Crystal record: NaFeSe3 (R-3)

This crystal was derived from LiFeO3 (R-3) by replacing Li by Na, then replacing O by Se.

How was it computed?
The geometry is from PBEsol (our DFT code, 420 eV cutoff) under symmetry constraints. Values from the hybrid HSE06 (VASP) follow a separate relaxation.

Computing times, on virtual CPUs of a shared AMD EPYC server
Method | k-points | One run
PBEsol (our DFT code) | 5×5×5 | 88 s on 1 CPU
LMBJ (VASP) | 5×5×5 | not given
HSE06 (VASP) | 3×3×3 | not given
One run is the wall time to compute the 10-atom cell from scratch, at fixed geometry with those k-points, plus any analysis of its bands, orbitals and charges, which differs between methods. Semilocal runs correct the energies, forces and stresses of HSE06 (VASP) for a coarse k-mesh, and a single run's time leaves them out.

The cell's proportions changed by 28% as it relaxed. Bulk NaFeSe3 was computed with one antiparallel order, which can lower its symmetry. At its relaxed geometry under PBEsol, the parallel order ends about 130 meV per magnetic atom higher, and no other order was tried.

Where are the atoms?
{"space_group": "R-3 (No. 148, hexagonal axes)", "abc_angstrom": [6.645, 6.645, 16.322], "angles": [90, 90, 120], "sites": [["Na", "6c", 0, 0, 0.1101], ["Se", "18f", 0.0057, 0.5753, 0.0811], ["Fe", "6c", 0, 0, 0.33]]}

Na has 6 Se at 2.88 to 3.07 Å; Fe has 6 Se at 2.38 Å.

What is known of its stability?
At 0 K, PBEsol finds no imaginary vibration at the zone centre.

What does the calculation predict?
Property | Method and value
Formation energy (eV/atom) | PBEsol gives −0.414, HSE06 gives −0.443
Spin moment per atom (μB) | PBEsol gives 0.00, HSE06 gives 0.01
Volume per atom (Å³) | PBEsol gives 20.81, HSE06 gives 23.73
Bulk modulus (GPa) | PBEsol gives 37
Shear modulus (GPa) | PBEsol gives 8
Debye temperature from elasticity (K) | PBEsol gives 156
Highest TO phonon at Γ (cm⁻¹) | PBEsol gives 251

It has no band gap in PBEsol. It has none in HSE06 either. Local-orbital LDA in the program CP2K has no result, as it didn't converge within the allowed steps. r2SCAN in our DFT code has no result, as its electronic state failed the program's own checks.